HfVSe2Te2 (Cm)

This crystal was built from HfTiSe2Te2 (Cm; itself made from HfSe2 by substitution) by replacing Ti by V.

Method
We optimised the atoms and lattice with plane-wave r2SCAN+D3(BJ) in our DFT code, keeping the symmetry. For comparison we relaxed it with the hybrid HSE06+D3(BJ) (our DFT code) and rVV10 (our DFT code).

Computing times, on virtual CPUs of a shared AMD EPYC server
Method | k-points | One run
r2SCAN+D3(BJ) (our DFT code) | 9×6×9 | 1.8 min on 4 CPUs
rVV10 (our DFT code) | 9×6×9 | 2.6 min on 2 CPUs
r2SCAN+rVV10 (VASP) | 9×6×9 | not given
MS-PBEl (VASP) | 9×6×9 | not given
HISS (our DFT code) | 5×3×5 | 2.7 min on 4 CPUs
HSE06+D3(BJ) (our DFT code) | 7×5×7 | 3 min on 8 CPUs
One run is the wall time to compute the 6-atom cell from scratch, at fixed geometry with those k-points, plus any analysis of its bands, orbitals and charges, which differs between methods.

r2SCAN+D3(BJ) tends to overstate a metal's moments. HSE06+D3(BJ) (our DFT code): In tests on layered crystals, this functional made a layer's own lattice about 1% too small, and put the layers about 3% too close. HSE06+D3(BJ) tends to make a metal's bands too wide and its moments too large, so a GGA is often nearer to measurement. The density of states is a broadened average over interpolated bands, and can be 20% or more from the value at the Fermi level itself. Bulk HfVSe2Te2 was computed with parallel spins. At its relaxed geometry under rVV10, the lower of two antiparallel starts ends within 15 meV per magnetic atom, so the true order is left open.

Structure
The crystal is monoclinic (Cm). Its primitive cell in extended XYZ format, in Å:
6
Lattice="0 3.6688 0 -2.9711 0 5.7735 4.2857 -1.8344 5.7933" pbc="T T T"
V -1.522 1.834 2.965
Se -0.601 0 4.457
Se 0.421 0 9.871
Te 1.036 1.834 1.861
Te 1.75 1.834 6.988
Hf 1.374 1.834 11.445

Properties
Property | r2SCAN+D3(BJ) | HSE06+D3(BJ) | rVV10
Formation energy (eV/atom) | −0.920 | −0.948 | −0.699
Spin moment per atom (μB) | 0.22 | 0.26 | 0.21
Volume per atom (Å³) | 25.65 | 23.88 | 26.37
Bulk modulus (GPa) | 32 | n/a | 34
Density of states at E_F (states/eV per atom) | 0.35 | 0.28 | 0.50
Shear modulus (GPa) | 18 | n/a | 18

It has no band gap in r2SCAN+D3(BJ). It has none in HSE06+D3(BJ) either. With 12×8×12 k-points in place of 9×6×9, r2SCAN+D3(BJ) gives a density of states at E_F of 0.38 states/eV per atom.

Stability
At 0 K, rVV10 finds no imaginary vibration at the zone centre.